Relaxed structures: WSbI

Hydrostatic pressure was applied to WSbI. The atoms and the lattice relaxed at each pressure.

WSbI (P-6m2), at 1.5 GPa, relaxed in rev-vdW-DF2 (Quantum ESPRESSO):
{"group": "P-6m2", "cell": {"a": 3.355, "c": 14.47}, "sites": [["I", "2i", "2/3", "1/3", 0.359], ["Sb", "2g", 0, 0, 0.1382], ["W", "1b", 0, 0, 0.5], ["W", "1e", "2/3", "1/3", 0]]}

WSbI (P-6m2), at 3 GPa, relaxed in rev-vdW-DF2 (Quantum ESPRESSO):
{"group": "P-6m2", "cell": {"a": 3.339, "c": 14.291}, "sites": [["I", "2i", "2/3", "1/3", 0.3575], ["Sb", "2g", 0, 0, 0.1397], ["W", "1b", 0, 0, 0.5], ["W", "1e", "2/3", "1/3", 0]]}

WSbI (P-6m2), at 4.5 GPa, relaxed in rev-vdW-DF2 (Quantum ESPRESSO):
{"group": "P-6m2", "cell": {"a": 3.324, "c": 14.151}, "sites": [["I", "2i", "2/3", "1/3", 0.3563], ["Sb", "2g", 0, 0, 0.1409], ["W", "1b", 0, 0, 0.5], ["W", "1e", "2/3", "1/3", 0]]}
